Relaxed structures: K3Ag3As2

In K3Ag3As2, one As atom in 8 was replaced by Si, S or Ge. All runs used one cell of 32 atoms, in which the atoms and the lattice relaxed.

K3Ag3As2 (R-3m), relaxed in PBEsol (VASP):
{"group": "R-3m", "cell": {"a": 5.935, "c": 21.183}, "sites": [["Ag", "9e", 0, 0.5, 0], ["As", "6c", 0, 0, 0.2453], ["K", "3b", 0, 0, 0.5], ["K", "6c", 0, 0, 0.091]]}

Si substituting for As in K3Ag3As2 (R-3m), 1 in 8, spin-polarized, relaxed in r2SCAN (VASP):
{"group": "R3m", "cell": {"a": 11.949, "c": 21.506}, "sites": [["Ag", "9b", 0.0834, 0.1668, 0.6666], ["Ag", "9b", 0.1627, 0.0813, 0.3356], ["Ag", "18c", 0.0008, 0.2509, 0.9992], ["As", "3a", 0, 0, 0.7541], ["As", "9b", 0.0005, 0.5003, 0.2454], ["As", "9b", 0.0042, 0.5021, 0.7547], ["K", "3a", 0, 0, 0.0913], ["K", "3a", 0, 0, 0.4989], ["K", "3a", 0, 0, 0.908], ["K", "9b", 0.0005, 0.5002, 0.0915], ["K", "9b", 0.1672, 0.3345, 0.8322], ["K", "9b", 0.1677, 0.3354, 0.2416], ["Si", "3a", 0, 0, 0.2495]]}

Si substituting for As in K3Ag3As2 (R-3m), 1 in 8, spin-polarized, relaxed in PBEsol (VASP):
{"group": "R3m", "cell": {"a": 11.858, "c": 21.218}, "sites": [["Ag", "9b", 0.0834, 0.1668, 0.6666], ["Ag", "9b", 0.1639, 0.0819, 0.335], ["Ag", "18c", 0.0007, 0.2508, 0.9992], ["As", "3a", 0, 0, 0.7545], ["As", "9b", 0.0005, 0.5002, 0.245], ["As", "9b", 0.0044, 0.5022, 0.7551], ["K", "3a", 0, 0, 0.0907], ["K", "3a", 0, 0, 0.4989], ["K", "3a", 0, 0, 0.9086], ["K", "9b", 0.0005, 0.5002, 0.0908], ["K", "9b", 0.1675, 0.3351, 0.2424], ["K", "9b", 0.1676, 0.3352, 0.8326], ["Si", "3a", 0, 0, 0.2492]]}

S substituting for As in K3Ag3As2 (R-3m), 1 in 8, relaxed in r2SCAN (VASP):
{"group": "R3m", "cell": {"a": 11.948, "c": 21.361}, "sites": [["Ag", "9b", 0.0833, 0.1667, 0.6668], ["Ag", "9b", 0.1635, 0.0818, 0.336], ["Ag", "18c", 0.0006, 0.2509, 0.9987], ["As", "3a", 0, 0, 0.7552], ["As", "9b", 0.0013, 0.5006, 0.2446], ["As", "9b", 0.1667, 0.3334, 0.0871], ["K", "3a", 0, 0, 0.0952], ["K", "3a", 0, 0, 0.5039], ["K", "3a", 0, 0, 0.911], ["K", "9b", 0.0044, 0.5022, 0.9083], ["K", "9b", 0.0145, 0.5073, 0.497], ["K", "9b", 0.1667, 0.3333, 0.4248], ["S", "3a", 0, 0, 0.2486]]}

S substituting for As in K3Ag3As2 (R-3m), 1 in 8, relaxed in PBEsol (VASP):
{"group": "R3m", "cell": {"a": 11.863, "c": 21.022}, "sites": [["Ag", "9b", 0.0834, 0.1668, 0.6669], ["Ag", "9b", 0.1645, 0.0823, 0.3349], ["Ag", "18c", 0.0005, 0.2511, 0.9989], ["As", "3a", 0, 0, 0.7558], ["As", "9b", 0.0011, 0.5005, 0.2442], ["As", "9b", 0.1672, 0.3345, 0.0876], ["K", "3a", 0, 0, 0.0947], ["K", "3a", 0, 0, 0.5034], ["K", "3a", 0, 0, 0.912], ["K", "9b", 0.0029, 0.5015, 0.909], ["K", "9b", 0.0155, 0.5078, 0.4971], ["K", "9b", 0.1668, 0.3336, 0.424], ["S", "3a", 0, 0, 0.2497]]}

Ge substituting for As in K3Ag3As2 (R-3m), 1 in 8, spin-polarized, relaxed in r2SCAN (VASP):
{"group": "R3m", "cell": {"a": 11.957, "c": 21.518}, "sites": [["Ag", "9b", 0.0834, 0.1669, 0.6668], ["Ag", "9b", 0.1621, 0.081, 0.3366], ["Ag", "18c", 0.0009, 0.251, 0.9993], ["As", "3a", 0, 0, 0.7541], ["As", "9b", 0.0004, 0.5002, 0.2456], ["As", "9b", 0.0043, 0.5021, 0.7548], ["Ge", "3a", 0, 0, 0.2455], ["K", "3a", 0, 0, 0.0896], ["K", "3a", 0, 0, 0.4994], ["K", "3a", 0, 0, 0.9079], ["K", "9b", 0.0003, 0.5001, 0.0917], ["K", "9b", 0.167, 0.3339, 0.8318], ["K", "9b", 0.1679, 0.3359, 0.2419]]}

Ge substituting for As in K3Ag3As2 (R-3m), 1 in 8, spin-polarized, relaxed in PBEsol (VASP):
{"group": "R3m", "cell": {"a": 11.853, "c": 21.26}, "sites": [["Ag", "9b", 0.0834, 0.1668, 0.6668], ["Ag", "9b", 0.163, 0.0815, 0.3362], ["Ag", "18c", 0.0008, 0.251, 0.9993], ["As", "3a", 0, 0, 0.7545], ["As", "9b", 0.0005, 0.5003, 0.2452], ["As", "9b", 0.0045, 0.5022, 0.7552], ["Ge", "3a", 0, 0, 0.2453], ["K", "3a", 0, 0, 0.0893], ["K", "3a", 0, 0, 0.4992], ["K", "3a", 0, 0, 0.9085], ["K", "9b", 0.0004, 0.5002, 0.0911], ["K", "9b", 0.1674, 0.3349, 0.8321], ["K", "9b", 0.1677, 0.3354, 0.2425]]}
